Computed properties of Ru2CO (I41/amd)

Ru2CO was derived from Ti2CO (I41/amd) by replacing Ti by Ru.

How was it computed?
The geometry is from r2SCAN (our DFT code, 500 eV cutoff) under symmetry constraints. Values from the hybrid HSE06 (our DFT code) and PBEsol (our DFT code) follow a separate relaxation.

Computing times, on virtual CPUs of a shared AMD EPYC server
Method | k-points | One run
r2SCAN (our DFT code) | 11×11×11 | 60 s on 1 CPU
r2SCAN (VASP) | 11×11×11 | not given
PBEsol (our DFT code) | 11×11×11 | 38 s on 1 CPU
r2SCAN (our DFT code, second run) | 11×11×11 | 29 s on 1 CPU
HSE06 (our DFT code) | 9×9×9 | 42 s on 8 CPUs
HISS (our DFT code) | 9×9×9 | 40 s on 8 CPUs
PBEsol+DMFT (w2dynamics) | 12×12×12 | not given
One run is the wall time to compute the 8-atom cell from scratch, at fixed geometry with those k-points, plus any analysis of its bands, orbitals and charges, which differs between methods. DMFT's k-points and times are for primitive cells, which can have fewer atoms, and one run covers its bands and all the iterations of its loop.

A machine-learned potential finds that this structure, once disturbed, distorts and gains at least 209 meV per atom. The formation energy's elemental references include diamond-cubic C. HSE06 tends to make a metal's bands too wide and its moments too large, so a GGA is often nearer to measurement. The density of states is a broadened average over interpolated bands, and can be 20% or more from the value at the Fermi level itself.

Where are the atoms?
The crystal is tetragonal (I41/amd). Its primitive cell in POSCAR format:
Ru2CO
1.0
-2.0733 2.0733 4.9494
2.0733 -2.0733 4.9494
2.0733 2.0733 -4.9494
C O Ru
2 2 4
Direct
0.25 0.75 0.5
0.5 0.5 0
0 0 0
0.75 0.25 0.5
0.7116 0.7116 0
0.0384 0.5384 0.5
0.4616 0.9616 0.5
0.2884 0.2884 0

What does the calculation predict?
Property | Method and value
Formation energy (eV/atom) | r2SCAN gives 0.248, HSE06 gives 0.338, PBEsol gives 0.326
Volume per atom (Å³) | r2SCAN gives 10.64, HSE06 gives 10.37, PBEsol gives 10.51
Density of states at E_F (states/eV per atom) | r2SCAN gives 0.80, HSE06 gives 0.42, PBEsol gives 0.94
Highest phonon at Γ (cm⁻¹) | PBEsol gives 491

It has no band gap in r2SCAN, and the states at the Fermi level are mainly Ru d. It has none in HSE06 or HISS either. The hybrid HISS in our DFT code disagrees on the highest TO phonon at Γ, giving 721 cm⁻¹. Dynamical mean-field theory (PBEsol+DMFT in w2dynamics; U = 4.8 eV and J = 0.62 eV on Ru d; a static U of 8 eV on O p) describes the paramagnet at 600 K. Such results depend on U and J, and some true Mott insulators stay metals. The paramagnet is a Fermi liquid. It has a mass enhancement of 1.3 and no large unscreened d moment.

What is known of its stability?
At 0 K, PBEsol finds it unstable, with imaginary vibration at the zone centre (down to 232i cm⁻¹). In r2SCAN it is unstable against its elements.